Relaxed structures from a DFT study of interstitial Ta in Ga2O3 (R-3c)

They can include metastable forms and reference structures, such as a clean host or a free molecule. Learned potentials proposed many of the starting structures, and made any amorphous part.

A periodic cell (Ga76O114Ta, charge +5), relaxed in r2SCAN:
191
Lattice="7.4783 10.0743 4.4812 12.4638 -1.4392 -4.4812 -4.9855 11.5135 -4.4812" pbc="T T T"
O 8.245 8.485 -7.813
O 5.75 10.22 -7.837
O 8.484 11.447 -7.83
Ga 7.482 10.043 -6.985
Ga 7.455 7.205 -6.417
Ga 4.98 11.483 -6.42
Ga 9.993 11.494 -6.415
O 9.227 4.5 -5.619
O 6.506 5.761 -5.594
O 4.237 7.058 -5.567
O 9.254 7.07 -5.613
O 1.706 8.702 -5.6
O 6.726 8.756 -5.58
O 11.708 8.776 -5.588
O 3.988 10.052 -5.61
O 8.991 10.078 -5.576
O 1.721 11.357 -5.595
O 6.716 11.356 -5.605
O 11.724 11.384 -5.594
O 4.222 13.055 -5.589
O 9.25 13.071 -5.582
O 6.489 14.329 -5.598
O 11.508 14.401 -5.587
O 9.271 15.726 -5.595
O 11.671 5.689 -5.521
Ga 7.478 15.828 -5.158
Ga 7.452 4.311 -4.769
Ga 4.992 8.637 -4.765
Ga -0.022 8.703 -4.801
Ga 9.981 8.669 -4.754
Ga 2.469 12.935 -4.777
Ga 7.503 12.873 -4.802
Ga 12.488 12.943 -4.774
Ga 10.027 17.333 -4.802
Ga 12.462 1.263 -4.177
Ga 4.99 5.76 -4.171
Ga 9.819 5.841 -4.179
Ga -2.5 10.08 -4.173
Ga 2.503 10.085 -4.203
Ga 7.48 10.055 -4.166
Ga 12.469 10.083 -4.178
Ga 4.95 14.324 -4.159
Ga 10.044 14.398 -4.157
Ga 12.476 18.725 -4.168
Ta 12.464 4.316 -4.062
O 8.213 14.364 -3.508
O 5.84 15.925 -3.513
O 8.38 17.204 -3.507
O 10.736 1.343 -3.372
O 8.223 3.014 -3.366
O 5.941 4.311 -3.352
O 10.748 7.299 -3.371
O 8.466 8.619 -3.355
O 13.452 8.639 -3.366
O 3.486 8.663 -3.371
O 0.764 9.895 -3.358
O -1.721 11.627 -3.353
O 3.245 11.641 -3.365
O 8.238 11.661 -3.354
O 13.224 11.65 -3.363
O 0.982 12.942 -3.364
O -1.739 14.251 -3.365
O 13.221 14.264 -3.363
O 15.682 15.961 -3.372
O 13.442 17.284 -3.35
O 10.708 18.576 -3.354
O 8.457 0.008 -3.348
O 13.254 2.816 -3.296
O 10.769 4.382 -3.297
O 3.2 5.599 -3.331
O 8.163 5.637 -3.35
O 13.366 5.751 -3.296
O 0.773 7.156 -3.304
O 5.714 7.327 -3.33
O -1.466 8.61 -3.332
O 5.75 9.94 -3.349
O 10.731 9.94 -3.347
O 5.979 12.923 -3.345
O 10.959 12.957 -3.341
O 3.246 14.252 -3.342
O 10.743 15.989 -3.344
Ga 2.585 7.243 -2.576
Ga -2.582 7.253 -2.575
Ga 9.908 2.836 -2.466
Ga 15.022 2.846 -2.464
Ga 4.986 2.866 -2.536
Ga 7.446 7.207 -2.505
Ga 12.454 7.269 -2.466
Ga 0.008 11.52 -2.536
Ga 4.968 11.49 -2.53
Ga 9.983 11.517 -2.537
Ga 14.94 11.517 -2.536
Ga 2.488 15.817 -2.537
Ga 7.476 15.832 -2.534
Ga 12.489 15.832 -2.529
Ga 9.96 20.159 -2.539
Ga -0.005 5.757 -2.173
Ga 4.974 0.011 -1.952
Ga 2.485 12.939 -1.955
Ga 7.45 12.89 -1.959
Ga 12.474 12.956 -1.952
Ga 4.944 17.324 -1.96
Ga 10.034 17.281 -1.958
Ga 2.546 4.253 -1.909
Ga 7.448 4.309 -1.935
Ga 0.027 8.716 -1.912
Ga 5.003 8.652 -1.931
Ga 9.944 8.655 -1.935
Ga 14.96 8.662 -1.934
Ga 17.36 12.935 -1.913
Ga 0.028 17.281 -1.938
O 6.678 14.511 -1.191
O 9.017 15.802 -1.19
O 6.731 17.183 -1.191
O 4.218 1.579 -1.131
O 1.456 2.864 -1.136
O 6.488 2.864 -1.113
O 4.236 4.18 -1.105
O 9.187 4.162 -1.103
O 6.723 5.882 -1.096
O 11.659 5.921 -1.116
O 16.719 5.896 -1.125
O 3.986 7.16 -1.131
O 8.967 7.214 -1.124
O 13.966 7.231 -1.102
O 1.773 8.466 -1.136
O 6.711 8.505 -1.1
O 11.685 8.523 -1.107
O 16.687 8.506 -1.096
O 4.224 10.194 -1.112
O 9.201 10.23 -1.128
O 14.189 10.217 -1.113
O 1.506 11.5 -1.132
O 6.481 11.51 -1.087
O 11.464 11.54 -1.112
O 16.454 11.509 -1.107
O 4.217 12.794 -1.113
O 14.21 12.827 -1.131
O 9.171 12.88 -1.118
O 1.765 14.524 -1.113
O 11.734 14.529 -1.111
O 4.073 15.84 -1.119
O 1.763 17.139 -1.128
O 4.23 18.854 -1.088
O 6.475 20.172 -1.113
O -0.795 4.386 -1.041
O 1.579 5.755 -1.041
Ga 2.509 1.42 -0.288
Ga 5.007 5.728 -0.274
Ga 9.891 5.774 -0.322
Ga 2.495 10.099 -0.287
Ga 7.472 10.067 -0.288
Ga 12.457 10.103 -0.293
Ga 17.41 10.069 -0.274
Ga 4.935 14.342 -0.323
Ga 10.034 14.378 -0.317
Ga 2.485 18.72 -0.286
Ga 7.474 15.831 -0.052
Ga 4.987 2.866 0.305
Ga 7.46 7.199 0.314
Ga 2.641 7.283 0.306
Ga 12.423 7.258 0.323
Ga 4.981 11.507 0.309
Ga 9.973 11.501 0.281
Ga 14.94 11.515 0.303
Ga 2.476 15.838 0.281
O 5.734 4.444 1.134
O 3.437 5.749 1.11
O 8.472 5.742 1.126
O 5.723 7.066 1.125
O 10.694 7.068 1.135
O 3.292 8.821 1.132
O 8.222 8.758 1.13
O 13.21 8.772 1.14
O 5.977 10.096 1.149
O 10.947 10.078 1.118
O 3.251 11.407 1.129
O 8.248 11.36 1.109
O 13.207 11.387 1.118
O 5.737 13.137 1.148
O 10.677 13.101 1.125
O 3.509 14.424 1.122
O 8.3 14.46 1.177
O 5.876 15.804 1.176
Ga 9.954 8.659 1.95
Ga 7.47 12.849 1.906
Ga 5.011 8.655 1.974
Ga 7.481 10.053 2.544
O 6.696 11.677 3.348
O 6.501 8.647 3.38
O 9.205 9.952 3.368

A periodic cell (Ga76O114Ta, charge +4, atomic moments summing to 0.8 μB), relaxed in r2SCAN:
191
Lattice="7.4783 10.0743 4.4812 12.4638 -1.4392 -4.4812 -4.9855 11.5135 -4.4812" pbc="T T T"
O 8.246 8.486 -7.819
O 5.758 10.221 -7.834
O 8.489 11.442 -7.836
Ga 7.487 10.043 -6.985
Ga 7.453 7.203 -6.424
Ga 4.994 11.488 -6.412
Ga 9.987 11.49 -6.413
O 9.206 4.494 -5.641
O 6.498 5.764 -5.595
O 4.227 7.058 -5.571
O 9.244 7.075 -5.615
O 1.725 8.724 -5.57
O 6.727 8.758 -5.583
O 11.707 8.778 -5.581
O 4 10.062 -5.601
O 8.994 10.072 -5.578
O 1.726 11.364 -5.591
O 6.729 11.366 -5.599
O 11.721 11.384 -5.593
O 4.222 13.056 -5.587
O 9.244 13.07 -5.58
O 6.466 14.331 -5.553
O 11.51 14.399 -5.587
O 9.284 15.706 -5.555
O 11.641 5.704 -5.536
Ga 7.446 4.311 -4.773
Ga 4.99 8.633 -4.77
Ga -0.02 8.692 -4.8
Ga 2.478 12.937 -4.772
Ga 7.506 12.889 -4.762
Ga 12.485 12.947 -4.771
Ga 10.016 17.325 -4.763
Ga 9.981 8.663 -4.748
Ga 12.468 1.261 -4.196
Ga 4.986 5.759 -4.175
Ga 9.814 5.836 -4.199
Ga -2.496 10.075 -4.176
Ga 2.501 10.084 -4.193
Ga 7.483 10.055 -4.165
Ga 12.468 10.091 -4.182
Ga 12.478 18.724 -4.166
Ga 4.957 14.354 -4.139
Ga 10.02 14.389 -4.141
Ta 12.463 4.316 -4.043
O 10.741 1.341 -3.366
O 13.32 2.768 -3.355
O 8.2 3.008 -3.365
O 5.941 4.312 -3.352
O 10.694 4.349 -3.354
O 8.157 5.636 -3.355
O 13.375 5.831 -3.354
O 10.743 7.295 -3.365
O 8.465 8.614 -3.351
O 3.492 8.66 -3.369
O 13.459 8.661 -3.364
O 0.76 9.9 -3.354
O -1.72 11.625 -3.352
O 3.25 11.641 -3.36
O 13.226 11.652 -3.362
O 0.986 12.939 -3.362
O -1.721 14.233 -3.366
O 8.239 14.263 -3.405
O 13.222 14.264 -3.36
O 5.739 15.959 -3.404
O 15.681 15.966 -3.371
O 8.459 17.275 -3.404
O 13.443 17.282 -3.351
O 8.461 0.012 -3.344
O 3.209 5.602 -3.333
O 0.769 7.155 -3.31
O 5.718 7.326 -3.337
O -1.471 8.614 -3.335
O 5.752 9.939 -3.35
O 10.736 9.934 -3.345
O 8.244 11.636 -3.343
O 5.97 12.928 -3.349
O 10.962 12.947 -3.339
O 3.238 14.256 -3.338
O 10.747 15.977 -3.348
O 10.731 18.59 -3.342
Ga 7.478 15.832 -2.679
Ga -2.575 7.248 -2.575
Ga 2.578 7.239 -2.575
Ga 9.876 2.824 -2.47
Ga 15.051 2.826 -2.474
Ga 4.987 2.868 -2.535
Ga 7.446 7.204 -2.505
Ga 12.459 7.3 -2.469
Ga 0.008 11.518 -2.536
Ga 4.981 11.498 -2.53
Ga 9.985 11.505 -2.526
Ga 14.943 11.515 -2.536
Ga 2.48 15.825 -2.525
Ga 12.479 15.835 -2.529
Ga 9.973 20.162 -2.525
Ga -0.004 5.757 -2.161
Ga 2.488 12.942 -1.95
Ga 7.473 12.922 -1.959
Ga 4.962 17.294 -1.957
Ga 10.001 17.28 -1.956
Ga 4.98 0.007 -1.946
Ga 2.548 4.257 -1.908
Ga 7.449 4.316 -1.933
Ga 9.944 8.644 -1.927
Ga 0.023 8.714 -1.91
Ga 5.004 8.652 -1.937
Ga 14.966 8.659 -1.931
Ga 17.363 12.931 -1.911
Ga 12.472 12.955 -1.95
Ga 0.021 17.29 -1.929
Ga 12.464 4.316 -1.365
O 1.473 2.848 -1.159
O 1.78 8.487 -1.158
O 6.664 14.513 -1.201
O 9.026 15.785 -1.199
O 6.745 17.197 -1.201
O 4.225 1.575 -1.131
O 6.492 2.866 -1.112
O 4.24 4.18 -1.099
O 9.188 4.171 -1.098
O -0.794 4.352 -1.055
O 1.609 5.774 -1.055
O 6.719 5.884 -1.096
O 11.671 5.943 -1.071
O 16.707 5.902 -1.119
O 3.997 7.164 -1.131
O 8.972 7.2 -1.117
O 13.972 7.226 -1.097
O 6.714 8.504 -1.101
O 11.689 8.525 -1.104
O 16.692 8.509 -1.098
O 4.234 10.2 -1.113
O 9.207 10.217 -1.12
O 14.192 10.214 -1.111
O 1.508 11.505 -1.132
O 6.491 11.521 -1.092
O 11.473 11.533 -1.11
O 16.453 11.505 -1.099
O 4.218 12.797 -1.113
O 14.207 12.824 -1.131
O 9.187 12.856 -1.09
O 1.758 14.521 -1.111
O 11.734 14.525 -1.111
O 4.047 15.842 -1.09
O 1.752 17.143 -1.119
O 4.237 18.844 -1.092
O 6.48 20.171 -1.112
Ga 2.514 1.415 -0.293
Ga 5.005 5.731 -0.267
Ga 9.903 5.766 -0.28
Ga 2.5 10.104 -0.291
Ga 7.473 10.072 -0.292
Ga 12.459 10.096 -0.287
Ga 17.415 10.068 -0.267
Ga 4.946 14.346 -0.321
Ga 10.028 14.383 -0.315
Ga 2.492 18.719 -0.291
Ga 7.476 15.832 -0.099
Ga 4.999 2.861 0.301
Ga 7.461 7.2 0.317
Ga 12.445 7.241 0.343
Ga 2.64 7.29 0.287
Ga 4.985 11.512 0.306
Ga 9.976 11.505 0.288
Ga 14.935 11.509 0.301
Ga 2.481 15.835 0.288
O 5.728 4.443 1.136
O 3.439 5.755 1.115
O 8.449 5.754 1.14
O 5.721 7.071 1.129
O 10.704 7.077 1.133
O 3.295 8.826 1.127
O 8.225 8.76 1.129
O 13.22 8.777 1.145
O 5.978 10.095 1.142
O 10.95 10.077 1.122
O 3.254 11.406 1.13
O 8.246 11.357 1.11
O 13.206 11.385 1.121
O 5.738 13.13 1.146
O 10.687 13.102 1.128
O 3.508 14.415 1.125
O 8.303 14.466 1.171
O 5.879 15.799 1.17
Ga 9.958 8.65 1.95
Ga 7.473 12.858 1.905
Ga 5.01 8.659 1.973
Ga 7.484 10.052 2.538
O 6.696 11.665 3.347
O 6.501 8.645 3.378
O 9.207 9.943 3.366

A periodic cell (Ga32O48Ta, charge +3), relaxed in r2SCAN:
81
Lattice="-4.9855 -8.6352 0 -9.971 0 0 -4.9855 -2.8784 -8.9624" pbc="T T T"
Ga -9.967 -8.655 -8.698
Ga -12.481 -4.312 -8.697
Ga -7.463 -4.306 -8.696
Ga -14.958 -8.633 -8.283
O -8.986 -10.081 -7.864
O -9.17 -7.068 -7.938
O -11.511 -5.798 -7.938
O -14.206 -4.447 -7.863
O -9.235 -4.402 -7.937
O -6.719 -2.741 -7.862
O -13.926 -10.074 -7.803
O -16.72 -8.807 -7.802
O -11.65 -8.74 -7.775
O -14.224 -7.023 -7.801
O -6.546 -5.724 -7.776
O -11.714 -2.807 -7.777
Ga -12.482 -7.183 -7.052
Ga -7.485 -7.221 -7.052
Ga -9.948 -2.867 -7.055
Ga -4.984 -2.878 -7.056
Ga -9.973 -5.755 -6.805
Ga -17.458 -10.102 -6.434
Ga -12.434 -10.072 -6.434
Ga -14.975 -5.736 -6.435
O -8.208 -8.504 -5.652
O -13.228 -5.916 -5.653
O -8.477 -2.86 -5.652
O -15.701 -10.217 -5.626
O -10.729 -10.242 -5.611
O -13.217 -8.498 -5.624
O -15.95 -7.201 -5.624
O -10.831 -7.138 -5.551
O -8.35 -5.815 -5.559
O -10.736 -4.329 -5.555
O -5.709 -4.177 -5.611
O -13.472 -2.859 -5.611
Ga -9.917 -8.75 -4.826
Ga -14.956 -8.637 -4.785
Ga -12.589 -4.31 -4.829
Ga -7.406 -4.219 -4.828
Ga -12.589 -7.29 -4.205
Ga -7.335 -7.262 -4.204
Ta -9.972 -5.759 -4.181
Ga -4.985 -2.879 -4.178
Ga -9.984 -2.725 -4.204
O -9.115 -7.421 -3.497
O -11.841 -5.663 -3.498
O -8.955 -4.189 -3.498
O -6.464 -8.696 -3.376
O -11.455 -8.606 -3.381
O -14.266 -7.325 -3.375
O -6.762 -5.62 -3.383
O -4.017 -4.314 -3.365
O -11.692 -3.046 -3.383
O -6.712 -2.997 -3.364
O -9.181 -1.252 -3.374
O -4.225 -1.323 -3.363
Ga -5.005 -5.758 -2.548
Ga -2.481 -1.46 -2.545
Ga -7.467 -1.422 -2.546
Ga -12.497 -4.3 -1.95
Ga -7.442 -4.296 -1.951
Ga -9.968 -8.68 -1.948
Ga -14.957 -8.638 -1.928
Ga -9.969 -5.761 -1.83
O -8.227 -8.734 -1.159
O -13.418 -5.781 -1.159
O -5.718 -4.471 -1.161
O -8.268 -2.765 -1.16
O -3.242 -2.722 -1.159
O -5.995 -1.452 -1.158
O -13.214 -8.773 -1.129
O -5.741 -7.063 -1.13
O -10.958 -1.443 -1.127
O -10.698 -7.218 -0.926
O -8.345 -5.658 -0.924
O -10.867 -4.404 -0.924
Ga -4.985 -2.882 -0.486
Ga -12.493 -7.22 -0.277
Ga -7.444 -7.211 -0.277
Ga -9.975 -2.843 -0.276

A periodic cell (Ga32O48Ta, charge +5), relaxed in r2SCAN:
81
Lattice="-4.9855 -8.6352 0 -9.971 0 0 -4.9855 -2.8784 -8.9624" pbc="T T T"
Ga -14.967 -5.752 -8.813
Ga -14.977 -8.606 -8.714
Ga -9.979 -8.627 -8.689
Ga -12.486 -4.337 -8.717
Ga -7.459 -4.31 -8.714
O -9.002 -10.085 -7.904
O -13.944 -10.031 -7.939
O -16.71 -8.73 -7.928
O -11.726 -8.746 -7.902
O -9.206 -7.052 -7.905
O -11.508 -5.775 -7.929
O -9.21 -4.489 -7.939
O -11.767 -2.729 -7.94
O -6.701 -2.745 -7.926
O -14.24 -7.119 -7.751
O -6.544 -5.693 -7.755
O -14.14 -4.437 -7.756
Ga -9.98 -2.869 -7.753
Ga -12.453 -7.196 -7.035
Ga -7.499 -7.201 -7.035
Ga -4.994 -2.858 -7.034
Ga -17.527 -10.034 -6.536
Ga -12.402 -10.024 -6.535
Ga -9.971 -5.829 -6.538
Ga -14.963 -5.755 -6.249
O -15.72 -10.067 -5.757
O -10.853 -4.257 -5.75
O -8.345 -2.942 -5.754
O -10.725 -10.211 -5.644
O -13.231 -8.562 -5.603
O -8.238 -8.491 -5.646
O -15.998 -7.162 -5.583
O -10.968 -7.192 -5.645
O -13.226 -5.945 -5.583
O -8.289 -5.85 -5.602
O -5.693 -4.156 -5.584
O -13.398 -2.847 -5.601
Ga -9.976 -8.631 -4.855
Ga -14.952 -8.508 -4.801
Ga -12.585 -4.366 -4.8
Ga -7.379 -4.385 -4.804
Ta -9.976 -2.878 -4.812
Ga -12.44 -7.196 -4.21
Ga -7.506 -7.213 -4.209
Ga -5 -2.843 -4.209
O -11.467 -8.614 -3.407
O -6.46 -8.647 -3.371
O -14.194 -7.35 -3.381
O -9.218 -7.342 -3.404
O -11.725 -5.574 -3.366
O -6.761 -5.614 -3.382
O -3.99 -4.285 -3.382
O -9.178 -4.226 -3.423
O -6.764 -3.031 -3.37
O -11.548 -2.888 -3.424
O -9.205 -1.504 -3.429
O -4.258 -1.291 -3.404
Ga -9.989 -5.838 -2.595
Ga -4.991 -5.751 -2.581
Ga -7.404 -1.397 -2.599
Ga -2.568 -1.381 -2.595
Ga -9.977 -2.871 -2.221
Ga -9.975 -8.629 -2.03
Ga -14.971 -8.537 -1.933
Ga -12.548 -4.362 -1.931
Ga -7.403 -4.351 -1.935
O -13.231 -8.817 -1.202
O -8.234 -8.767 -1.151
O -10.731 -7.055 -1.15
O -5.765 -7.019 -1.169
O -13.482 -5.786 -1.168
O -8.514 -5.719 -1.198
O -5.704 -4.45 -1.17
O -3.206 -2.717 -1.198
O -10.814 -1.494 -1.152
O -5.983 -1.433 -1.153
O -10.755 -4.285 -1.149
O -8.368 -2.84 -1.15
Ga -12.502 -7.2 -0.384
Ga -7.477 -7.159 -0.383
Ga -4.972 -2.892 -0.385

A periodic cell (Ga76O114Ta, charge +4, atomic moments summing to 0.8 μB), relaxed in r2SCAN:
191
Lattice="7.4783 10.0743 4.4812 12.4638 -1.4392 -4.4812 -4.9855 11.5135 -4.4812" pbc="T T T"
O 8.249 8.473 -7.851
O 5.741 10.243 -7.821
O 8.316 11.545 -7.842
Ga 7.469 9.961 -7.037
Ga 7.482 12.864 -6.705
Ga 7.474 7.174 -6.417
Ga 10.041 11.433 -6.4
Ga 4.907 11.459 -6.389
O 9.22 4.453 -5.584
O 6.498 5.759 -5.587
O 11.456 5.802 -5.606
O 4.234 7.068 -5.582
O 9.206 7.072 -5.605
O 1.728 8.773 -5.597
O 6.721 8.789 -5.597
O 11.697 8.78 -5.613
O 3.991 10.046 -5.582
O 8.953 10.076 -5.609
O 1.754 11.385 -5.613
O 11.732 11.387 -5.594
O 6.699 11.505 -5.577
O 9.102 12.976 -5.604
O 4.257 13.093 -5.613
O 6.635 14.257 -5.565
O 11.438 14.368 -5.595
O 9.227 15.689 -5.563
Ga 12.441 4.384 -4.935
Ga 7.47 4.317 -4.779
Ga -0.006 8.648 -4.785
Ga 9.975 8.629 -4.771
Ga 2.486 12.948 -4.772
Ga 12.482 12.947 -4.757
Ga 4.982 8.624 -4.748
Ga 10.003 17.338 -4.714
Ga 12.46 1.429 -4.636
Ga 7.491 12.932 -4.294
Ga 4.993 5.764 -4.171
Ga 9.945 5.778 -4.211
Ga -2.489 10.059 -4.204
Ga 2.489 10.076 -4.175
Ga 12.461 10.088 -4.194
Ga 12.478 18.711 -4.179
Ga 7.493 10.013 -4.147
Ga 4.932 14.389 -4.137
Ga 10.036 14.422 -4.109
O 8.497 0.021 -3.352
O 8.197 3.002 -3.374
O 5.97 4.327 -3.354
O 10.984 4.271 -3.375
O 13.197 5.701 -3.396
O 5.751 7.334 -3.352
O 10.718 7.322 -3.363
O -1.51 8.636 -3.37
O 3.481 8.646 -3.351
O 8.47 8.605 -3.352
O 13.457 8.673 -3.371
O 0.751 9.948 -3.37
O 10.723 9.939 -3.373
O 5.75 9.969 -3.369
O -1.766 11.648 -3.359
O 3.253 11.651 -3.375
O 13.211 11.65 -3.356
O 0.978 12.944 -3.363
O 10.931 12.932 -3.371
O -1.746 14.2 -3.359
O 3.218 14.263 -3.361
O 13.196 14.271 -3.364
O 5.771 15.938 -3.392
O 15.698 15.955 -3.36
O 8.456 17.285 -3.379
O 10.862 1.401 -3.35
O 13.253 2.817 -3.317
O 3.25 5.636 -3.348
O 8.248 5.608 -3.34
O 0.753 7.33 -3.342
O 8.315 14.285 -3.263
O 10.739 15.998 -3.347
O 13.45 17.286 -3.34
O 10.742 18.6 -3.34
O 8.22 11.563 -3.241
O 5.925 12.997 -3.238
Ga 15.091 2.84 -2.578
Ga 9.858 2.88 -2.56
Ga -2.51 7.21 -2.561
Ga 5.004 2.88 -2.544
Ga 2.498 7.215 -2.546
Ga 7.481 7.178 -2.518
Ga 12.449 7.311 -2.549
Ga 0.015 11.507 -2.544
Ga 4.957 11.495 -2.498
Ga 10.001 11.488 -2.498
Ga 14.944 11.508 -2.541
Ga 2.47 15.831 -2.519
Ga 12.474 15.847 -2.513
Ga 7.485 15.866 -2.503
Ga 9.96 20.153 -2.528
Ga 4.999 -0.002 -1.952
Ga 2.529 4.32 -1.974
Ta 12.512 4.373 -1.972
Ga 0.001 8.665 -1.966
Ga 17.411 12.968 -1.979
Ga 7.465 4.327 -1.936
Ga 4.988 8.622 -1.933
Ga 9.959 8.628 -1.93
Ga 14.957 8.633 -1.95
Ga 2.482 12.95 -1.94
Ga 12.476 12.962 -1.938
Ga 0.004 17.282 -1.927
Ga 4.976 17.272 -1.933
Ga 9.978 17.287 -1.908
Ga 7.474 12.946 -1.684
O 1.561 2.83 -1.206
O -0.741 4.247 -1.221
O 4.265 1.568 -1.124
O 6.512 2.88 -1.12
O 4.23 4.179 -1.096
O 9.263 4.157 -1.131
O 1.736 5.853 -1.087
O 6.726 5.878 -1.103
O 16.688 5.88 -1.108
O 11.662 5.954 -1.139
O 3.998 7.182 -1.115
O 8.983 7.191 -1.107
O 13.963 7.19 -1.125
O 1.732 8.501 -1.124
O 6.721 8.49 -1.118
O 11.71 8.531 -1.117
O 16.681 8.479 -1.11
O 4.226 10.193 -1.118
O 9.23 10.194 -1.103
O 14.217 10.205 -1.114
O 1.509 11.51 -1.127
O 6.483 11.488 -1.068
O 11.49 11.523 -1.12
O 16.501 11.523 -1.094
O 4.209 12.812 -1.11
O 9.237 12.825 -1.075
O 14.21 12.823 -1.127
O 1.734 14.524 -1.114
O 6.712 14.545 -1.081
O 11.713 14.53 -1.126
O 3.995 15.834 -1.129
O 8.992 15.853 -1.108
O 1.725 17.137 -1.11
O 6.717 17.147 -1.124
O 4.225 18.843 -1.124
O 6.491 20.162 -1.121
Ga 2.554 1.416 -0.334
Ga 4.989 5.75 -0.287
Ga 9.944 5.767 -0.257
Ga 7.491 10.034 -0.296
Ga 17.414 10.034 -0.323
Ga 2.486 10.079 -0.302
Ga 12.474 10.093 -0.295
Ga 4.945 14.396 -0.306
Ga 9.995 14.421 -0.297
Ga 2.491 18.7 -0.296
Ga 5.011 2.867 0.283
Ga 2.511 7.223 0.269
Ga 7.47 7.186 0.31
Ga 12.463 7.235 0.314
Ga 4.962 11.483 0.311
Ga 10.008 11.507 0.312
Ga 14.943 11.505 0.274
Ga 2.476 15.833 0.304
Ga 7.465 15.864 0.303
O 5.708 4.441 1.145
O 8.459 5.739 1.123
O 3.45 5.774 1.135
O 5.732 7.054 1.131
O 10.732 7.058 1.127
O 3.243 8.769 1.124
O 8.236 8.754 1.131
O 13.232 8.781 1.119
O 5.964 10.052 1.121
O 10.961 10.071 1.134
O 3.247 11.381 1.137
O 8.248 11.36 1.089
O 13.224 11.384 1.114
O 5.717 13.087 1.083
O 10.747 13.091 1.12
O 3.461 14.392 1.126
O 8.47 14.413 1.094
O 5.727 15.714 1.12
Ga 7.476 12.946 1.703
Ga 4.98 8.625 1.946
Ga 9.977 8.631 1.944
Ga 7.473 10.042 2.512
O 6.652 11.628 3.256
O 6.491 8.635 3.382
O 9.191 9.961 3.381

A periodic cell (Ga32O48Ta, charge +5), relaxed in HSE06:
81
Lattice="-4.9855 -8.6352 0 -9.971 0 0 -4.9855 -2.8784 -8.9624" pbc="T T T"
Ga -14.951 -8.688 -8.612
Ga -9.916 -8.62 -8.612
Ga -12.491 -4.292 -8.611
O -11.729 -8.674 -7.897
O -14.091 -7.087 -7.9
O -11.533 -5.834 -7.898
O -13.912 -10.124 -7.779
O -8.951 -10.038 -7.827
O -16.66 -8.809 -7.826
O -9.191 -7.001 -7.777
O -6.616 -5.684 -7.81
O -14.254 -4.473 -7.778
O -9.071 -4.375 -7.808
O -6.712 -2.899 -7.807
O -11.745 -2.747 -7.826
Ga -7.441 -7.289 -7.062
Ga -10.051 -2.86 -7.062
Ga -4.909 -2.814 -7.062
Ga -12.452 -7.2 -6.782
Ga -7.466 -4.32 -6.69
Ga -17.437 -10.078 -6.412
Ga -12.469 -10.024 -6.378
Ga -14.889 -5.773 -6.377
Ga -9.998 -5.803 -6.377
O -10.712 -10.212 -5.661
O -15.93 -7.2 -5.662
O -10.714 -4.189 -5.661
O -15.667 -10.22 -5.613
O -8.231 -8.475 -5.613
O -13.459 -2.906 -5.612
O -13.197 -8.512 -5.542
O -10.947 -7.188 -5.539
O -13.214 -5.903 -5.541
O -8.222 -5.694 -5.529
O -5.901 -4.29 -5.53
O -8.279 -2.981 -5.529
Ga -14.926 -8.618 -4.768
Ga -9.987 -8.633 -4.768
Ga -12.443 -4.347 -4.768
Ga -7.48 -7.325 -4.202
Ga -10.062 -2.807 -4.201
Ga -4.857 -2.829 -4.2
Ta -7.466 -4.322 -4.068
Ga -12.452 -7.199 -4.021
O -6.441 -8.671 -3.414
O -9.195 -7.276 -3.371
O -4.041 -4.339 -3.371
O -11.747 -3.032 -3.413
O -9.166 -1.343 -3.369
O -4.211 -1.255 -3.413
O -11.461 -8.65 -3.318
O -14.202 -7.332 -3.317
O -6.678 -5.814 -3.295
O -11.693 -5.615 -3.318
O -9.151 -4.255 -3.292
O -6.568 -2.891 -3.296
Ga -2.48 -1.441 -2.737
Ga -9.983 -5.785 -2.439
Ga -4.941 -5.769 -2.439
Ga -7.477 -1.41 -2.439
Ga -14.931 -8.622 -1.949
Ga -9.983 -8.636 -1.949
Ga -12.444 -4.343 -1.949
O -8.205 -8.731 -1.224
O -3.286 -2.76 -1.224
O -10.917 -1.481 -1.224
O -13.223 -8.78 -1.083
O -10.703 -7.08 -1.084
O -13.435 -5.744 -1.084
O -5.729 -7.108 -1.044
O -8.467 -5.783 -1.042
O -5.707 -4.46 -1.042
O -10.746 -4.438 -1.046
O -8.231 -2.728 -1.042
O -5.927 -1.425 -1.045
Ga -7.471 -4.323 -0.513
Ga -12.454 -7.2 -0.307
Ga -7.473 -7.239 -0.31
Ga -9.989 -2.86 -0.311
Ga -4.944 -2.872 -0.312
Ga -2.485 -1.447 -0.138
